Relaxed structures: Zr

In pure Zr, every Zr atom was replaced by Sc, Ti or Hf. Each began in the structure of Zr, and the atoms and the lattice relaxed within its symmetry.

Zr (P63/mmc), relaxed in AM05 (VASP):
{"group": "P6_3/mmc", "cell": {"a": 3.185, "c": 5.129}, "sites": [["Zr", "2c", "1/3", "2/3", 0.25]]}

Zr (P63/mmc), relaxed in SCAN (GPAW):
{"group": "P6_3/mmc", "cell": {"a": 3.231, "c": 5.154}, "sites": [["Zr", "2c", "1/3", "2/3", 0.25]]}

Ti (P63/mmc), relaxed in LDA (SIESTA):
{"group": "P6_3/mmc", "cell": {"a": 2.867, "c": 4.552}, "sites": [["Ti", "2c", "1/3", "2/3", 0.25]]}

Hf (P63/mmc), relaxed in AM05 (VASP):
{"group": "P6_3/mmc", "cell": {"a": 3.157, "c": 4.993}, "sites": [["Hf", "2c", "1/3", "2/3", 0.25]]}

Hf (P63/mmc), relaxed in SCAN (GPAW):
{"group": "P6_3/mmc", "cell": {"a": 3.168, "c": 4.991}, "sites": [["Hf", "2c", "1/3", "2/3", 0.25]]}
